Relaxed structures: Ga3AlP2As2

Films of Ga3AlP2As2 with (010) faces were cut to different thicknesses. Each has the bulk's composition, and bare surfaces. Indices refer to the conventional cell of the ordered crystal (Cm). The in-plane lattice was held at the bulk's, and all atoms relaxed.

Ga3AlP2As2 (Cm), relaxed in PBEsol (VASP):
{"group": "Cm", "cell": {"a": 13.017, "b": 3.928, "c": 6.802, "beta": 100.03}, "sites": [["Al", "2a", 0.0028, 0.5, 0.4933], ["As", "2a", 0.0637, 0, 0.6916], ["As", "2a", 0.3117, 0, 0.4347], ["Ga", "2a", 0.2457, 0.5, 0.241], ["Ga", "2a", 0.2542, 0, 0.7588], ["Ga", "2a", 0.4974, 0.5, 0.007], ["P", "2a", 0.0613, 0.5, 0.1835], ["P", "2a", 0.3132, 0.5, 0.9402]]}

The (010) surface of Ga3AlP2As2 (Cm), 3.9 Å film, relaxed in PBEsol (VASP):
16
Lattice="6.8016 0 0 -2.2671 12.8178 0 0 0 14.9643" pbc="T T F"
As 3.233 2.242 6.149
As 0.944 5.521 6.144
P -1.317 8.723 6.412
P 3.235 11.854 6.398
Ga 1.287 3.324 7.12
Ga -0.976 6.564 7.21
Al 3.606 0.098 7.251
Ga 3.592 9.741 7.304
Ga 4.726 3.332 7.66
Al 2.473 6.507 7.713
Ga 0.158 0.155 7.754
Ga 0.153 9.733 7.844
P -0.183 2.314 8.552
P 4.368 5.445 8.566
As 2.1 8.651 8.816
As -0.19 11.93 8.82

The (010) surface of Ga3AlP2As2 (Cm), 5.9 Å film, relaxed in PBEsol (VASP):
24
Lattice="6.8016 0 0 -2.2671 12.8178 0 0 0 16.9286" pbc="T T F"
As 3.457 2.448 6.224
As 1.1 5.612 6.226
P -1.155 8.803 6.327
P 3.466 12.028 6.324
Al 3.647 0.105 6.85
Ga 1.275 3.284 6.875
Ga -1.037 6.549 6.894
Ga 3.603 9.772 6.859
P -0.162 2.288 8.464
Ga 4.388 3.095 8.464
P 4.353 5.49 8.464
Al 2.065 6.207 8.464
As 2.101 8.685 8.464
Ga -0.258 9.43 8.464
As -0.157 11.903 8.464
Ga 4.307 12.719 8.464
Ga -1.037 6.549 10.035
Al 3.647 0.105 10.079
Ga 1.275 3.284 10.054
Ga 3.603 9.772 10.069
P -1.155 8.803 10.601
P 3.466 12.028 10.604
As 3.457 2.448 10.705
As 1.1 5.612 10.703

The (010) surface of Ga3AlP2As2 (Cm), 7.9 Å film, relaxed in PBEsol (VASP):
32
Lattice="6.8016 0 0 -2.2671 12.8178 0 0 0 18.8929" pbc="T T F"
As 3.445 2.446 6.196
As 1.101 5.596 6.178
P -1.142 8.811 6.333
P 3.457 12.035 6.327
Al 3.681 0.146 6.963
Ga 1.318 3.314 6.977
Ga -0.963 6.585 6.995
Ga 3.652 9.807 6.961
Ga 4.466 3.159 8.33
Al 2.177 6.273 8.294
Ga -0.166 9.493 8.37
Ga 4.367 12.769 8.379
P -0.123 2.322 8.519
P 4.427 5.531 8.513
As 2.166 8.725 8.514
As -0.122 11.94 8.531
As 3.3 2.317 10.379
As 1.011 5.531 10.362
P -1.257 8.73 10.374
P 3.293 11.94 10.38
Ga 0.967 3.084 10.523
Ga 5.5 6.36 10.514
Ga 3.333 9.568 10.563
Al 1.044 12.682 10.599
Ga 0.171 0.176 11.898
Ga 4.786 3.398 11.932
Al 2.548 6.555 11.93
Ga 0.185 9.723 11.916
P -0.008 2.402 12.56
P 4.59 5.626 12.566
As 2.312 8.855 12.697
As -0.033 12.005 12.715

The (010) surface of Ga3AlP2As2 (Cm), 9.8 Å film, relaxed in PBEsol (VASP):
40
Lattice="6.8016 0 0 -2.2671 12.8178 0 0 0 20.8573" pbc="T T F"
As 3.479 2.478 6.212
As 1.127 5.62 6.212
P 3.504 12.067 6.343
P -1.109 8.828 6.357
Al 3.712 0.164 6.916
Ga 3.679 9.831 6.93
Ga 1.341 3.329 6.967
Ga -0.949 6.6 6.99
Ga 4.475 3.167 8.373
Al 2.177 6.281 8.352
Ga -0.158 9.492 8.424
As -0.106 11.939 8.445
Ga 4.392 12.777 8.424
P -0.113 2.326 8.489
P 4.426 5.535 8.486
As 2.171 8.735 8.451
As 3.357 2.365 10.429
Ga 1.003 3.107 10.429
As 1.037 5.562 10.429
Ga 5.509 6.374 10.429
P -1.224 8.751 10.429
Ga 3.365 9.595 10.429
P 3.365 11.974 10.429
Al 1.112 12.721 10.429
P -0.113 2.326 12.369
P 4.426 5.535 12.372
As 2.171 8.735 12.406
Ga -0.158 9.492 12.433
As -0.106 11.939 12.412
Ga 4.392 12.777 12.433
Ga 4.475 3.167 12.484
Al 2.177 6.281 12.505
Al 3.712 0.164 13.941
Ga 1.341 3.329 13.891
Ga -0.949 6.6 13.868
Ga 3.679 9.831 13.927
P -1.109 8.828 14.5
P 3.504 12.067 14.515
As 3.479 2.478 14.646
As 1.127 5.62 14.645
